Computed properties of Sc3Ir2Hg3 (P-62m)

Sc3Ir2Hg3 was derived from Sc3Co2Zn3 (P-62m) by replacing Zn by Ag, then replacing Co by Ir, then replacing Ag by Hg.

r2SCAN: meta-GGA DFT (our DFT code), gave the structure
HSE06: hybrid DFT (our DFT code), relaxed for itself
PBEsol: plane-wave DFT (our DFT code), relaxed for itself
MACE-MPA-0: machine-learned potential, relaxed for itself

Computing times, on virtual CPUs of a shared AMD EPYC server
Method | k-points | One run
r2SCAN (our DFT code) | 6×6×11 | 65 s on 1 CPU
r2SCAN (VASP) | 6×6×11 | not given
PBEsol (our DFT code) | 6×6×11 | 48 s on 1 CPU
r2SCAN+SOC (our DFT code) | 6×6×11 | 91 s on 2 CPUs
MS-B86bl (VASP) | 6×6×11 | not given
HSE06 (our DFT code) | 5×5×9 | 71 s on 6 CPUs
MACE-MPA-0 | n/a | under 1 s on 1 CPU
One run is the wall time to compute the 8-atom cell from scratch, at fixed geometry with those k-points, plus any analysis of its bands, orbitals and charges, which differs between methods.

HSE06 tends to make a metal's bands too wide and its moments too large, so a GGA is often nearer to measurement. The density of states is a broadened average over interpolated bands, and can be 20% or more from the value at the Fermi level itself.

The crystal is hexagonal (P-62m). Its primitive cell in POSCAR format:
Sc3Ir2Hg3
1.0
7.5058 0 0
-3.7529 6.5002 0
0 0 3.1752
Sc Ir Hg
3 2 3
Direct
0 0.5761 0
0.5761 0 0
0.4239 0.4239 0
0.6667 0.3333 0.5
0.3333 0.6667 0.5
0 0.2303 0.5
0.2303 0 0.5
0.7697 0.7697 0.5

Property | r2SCAN | HSE06 | PBEsol | MACE-MPA-0
Formation energy (eV/atom) | −0.669 | −0.717 | −0.637 | −0.579
Volume per atom (Å³) | 19.36 | 19.37 | 18.86 | 19.58
Bulk modulus (GPa) | 112 | 112 | 116 | 91
Density of states at E_F (states/eV per atom) | 0.58 | 0.46 | 0.66 | n/a
Shear modulus (GPa) | 43 | 49 | 45 | 37
Debye temperature from elasticity (K) | 236 | 251 | 240 | 219
Highest phonon at Γ (cm⁻¹) | n/a | 276 | 266 | 206

It has no band gap in r2SCAN. It has none in HSE06 either.

At 0 K, PBEsol finds no imaginary vibration at the zone centre.